Relaxed structures: Ba2ZrTiO6

Hydrostatic pressure was applied to Ba2ZrTiO6. The atoms and the lattice relaxed at each pressure.

Ba2ZrTiO6 (P4/mmm), at 4 GPa, relaxed in PBE (Quantum ESPRESSO):
{"group": "P4/mmm", "cell": {"a": 5.776, "c": 4.12}, "sites": [["Ba", "2e", 0, 0.5, 0.5], ["O", "1b", 0, 0, 0.5], ["O", "1d", 0.5, 0.5, 0.5], ["O", "4j", 0.2578, 0.2578, 0], ["Ti", "1c", 0.5, 0.5, 0], ["Zr", "1a", 0, 0, 0]]}

Ba2ZrTiO6 (P4/mmm), at 8 GPa, relaxed in PBE (Quantum ESPRESSO):
{"group": "P4/mmm", "cell": {"a": 5.735, "c": 4.089}, "sites": [["Ba", "2e", 0, 0.5, 0.5], ["O", "1b", 0, 0, 0.5], ["O", "1d", 0.5, 0.5, 0.5], ["O", "4j", 0.2579, 0.2579, 0], ["Ti", "1c", 0.5, 0.5, 0], ["Zr", "1a", 0, 0, 0]]}

Ba2ZrTiO6 (P4/mmm), at 16 GPa, relaxed in PBE (Quantum ESPRESSO):
{"group": "P4/mmm", "cell": {"a": 5.662, "c": 4.036}, "sites": [["Ba", "2e", 0, 0.5, 0.5], ["O", "1b", 0, 0, 0.5], ["O", "1d", 0.5, 0.5, 0.5], ["O", "4j", 0.258, 0.258, 0], ["Ti", "1c", 0.5, 0.5, 0], ["Zr", "1a", 0, 0, 0]]}
